Relaxed structures: Zn2Hg2S3Se

One point defect at a time was put into Zn2Hg2S3Se: S vacancy (site 2 of 2); Se vacancy; S-on-Se antisite. The perfect cell has 32 atoms. Its lattice was held, and the atoms relaxed.

A neutral S vacancy (site 2 of 2) in Zn2Hg2S3Se (Pmm2), 32-atom cell, relaxed in PBE (VASP):
{"group": "Fmm2", "cell": {"a": 16.208, "b": 16.31, "c": 11.724}, "sites": [["Hg", "8d", 0.084, 0, 0.9694], ["Hg", "8d", 0.1252, 0, 0.5022], ["Hg", "16e", 0.1264, 0.2403, 0.0103], ["S", "4a", 0, 0, 0.3663], ["S", "8c", 0, 0.2446, 0.3688], ["S", "16e", 0.1226, 0.118, 0.1425], ["S", "16e", 0.1237, 0.1259, 0.6407], ["Se", "8b", 0.25, 0.25, 0.3622], ["Se", "8d", 0.2373, 0, 0.8717], ["Zn", "8c", 0, 0.1229, 0.2545], ["Zn", "8c", 0, 0.1565, 0.7298], ["Zn", "16e", 0.2478, 0.1222, 0.2458]]}

A neutral Se vacancy in Zn2Hg2S3Se (Pmm2), 32-atom cell, relaxed in PBE (VASP):
{"group": "Fmm2", "cell": {"a": 16.208, "b": 16.31, "c": 11.724}, "sites": [["Hg", "8d", 0.085, 0, 0.7198], ["Hg", "8d", 0.1365, 0, 0.2491], ["Hg", "16e", 0.1332, 0.2392, 0.7605], ["S", "8b", 0.25, 0.25, 0.1121], ["S", "8d", 0.2341, 0, 0.6191], ["S", "16e", 0.1266, 0.1178, 0.8938], ["S", "16e", 0.1278, 0.1253, 0.3891], ["Se", "4a", 0, 0, 0.1191], ["Se", "8c", 0, 0.2496, 0.1199], ["Zn", "8c", 0, 0.1247, 0.9959], ["Zn", "8c", 0, 0.1492, 0.4692], ["Zn", "16e", 0.2492, 0.1228, 0.0065]]}

A neutral S-on-Se antisite in Zn2Hg2S3Se (Pmm2), 32-atom cell, relaxed in PBE (VASP):
{"group": "Fmm2", "cell": {"a": 16.208, "b": 16.31, "c": 11.724}, "sites": [["Hg", "8d", 0.1257, 0, 0.7496], ["Hg", "8d", 0.1295, 0, 0.2527], ["Hg", "16e", 0.1281, 0.2489, 0.254], ["S", "4a", 0, 0, 0.611], ["S", "8b", 0.25, 0.25, 0.11], ["S", "8d", 0.249, 0, 0.6095], ["S", "16e", 0.1265, 0.1241, 0.3907], ["S", "16e", 0.1268, 0.1244, 0.888], ["Se", "4a", 0, 0, 0.111], ["Se", "8c", 0, 0.2484, 0.6105], ["Zn", "8c", 0, 0.1196, 0.4962], ["Zn", "8c", 0, 0.1257, 0.991], ["Zn", "16e", 0.2498, 0.1251, 0.002]]}
